Relaxed structures: NbVN2

A uniaxial stress strained NbVN2 along [001]. Positive strain is tensile. Indices refer to the conventional cell of the ordered crystal (Imm2). On the hexagonal axes of the simpler crystal in which V and Nb aren't told apart, [001] is of the type <10-10>. The atoms and the rest of the lattice relaxed, so that the only stress is the imposed one.

NbVN2 (Imm2), -1.2% uniaxial strain along [001], relaxed in PBEsol:
{"group": "Imm2", "cell": {"a": 2.858, "b": 5.497, "c": 4.845}, "sites": [["N", "4d", 0, 0.2454, 0.6683], ["Nb", "2a", 0, 0, 0.333], ["V", "2b", 0, 0.5, 0.3303]]}

NbVN2 (Imm2), -1.2% uniaxial strain along [001], relaxed in r2SCAN:
{"group": "Imm2", "cell": {"a": 2.876, "b": 5.529, "c": 4.875}, "sites": [["N", "4d", 0, 0.2458, 0.6681], ["Nb", "2a", 0, 0, 0.3336], ["V", "2b", 0, 0.5, 0.3302]]}

NbVN2 (Imm2), +1.2% uniaxial strain along [001], relaxed in PBEsol:
{"group": "Imm2", "cell": {"a": 2.835, "b": 5.483, "c": 4.963}, "sites": [["N", "4d", 0, 0.2448, 0.6676], ["Nb", "2a", 0, 0, 0.3344], ["V", "2b", 0, 0.5, 0.3305]]}

NbVN2 (Imm2), +1.2% uniaxial strain along [001], relaxed in r2SCAN:
{"group": "Imm2", "cell": {"a": 2.852, "b": 5.516, "c": 4.994}, "sites": [["N", "4d", 0, 0.2451, 0.6676], ["Nb", "2a", 0, 0, 0.3348], ["V", "2b", 0, 0.5, 0.3301]]}

NbVN2 (Imm2), +2.4% uniaxial strain along [001], relaxed in PBEsol:
{"group": "Imm2", "cell": {"a": 2.824, "b": 5.476, "c": 5.022}, "sites": [["N", "4d", 0, 0.2445, 0.6673], ["Nb", "2a", 0, 0, 0.3349], ["V", "2b", 0, 0.5, 0.3304]]}

NbVN2 (Imm2), +2.4% uniaxial strain along [001], relaxed in r2SCAN:
{"group": "Imm2", "cell": {"a": 2.843, "b": 5.509, "c": 5.053}, "sites": [["N", "4d", 0, 0.2448, 0.6674], ["Nb", "2a", 0, 0, 0.3352], ["V", "2b", 0, 0.5, 0.3299]]}

NbVN2 (Imm2), +2.4% uniaxial strain along [001], other dimensions held, relaxed in PBEsol:
{"group": "Imm2", "cell": {"a": 2.846, "b": 5.49, "c": 5.022}, "sites": [["N", "4d", 0, 0.2449, 0.6675], ["Nb", "2a", 0, 0, 0.3348], ["V", "2b", 0, 0.5, 0.3303]]}

NbVN2 (Imm2), +2.4% uniaxial strain along [001], other dimensions held, relaxed in r2SCAN:
{"group": "Imm2", "cell": {"a": 2.864, "b": 5.522, "c": 5.053}, "sites": [["N", "4d", 0, 0.2452, 0.6675], ["Nb", "2a", 0, 0, 0.3351], ["V", "2b", 0, 0.5, 0.3298]]}
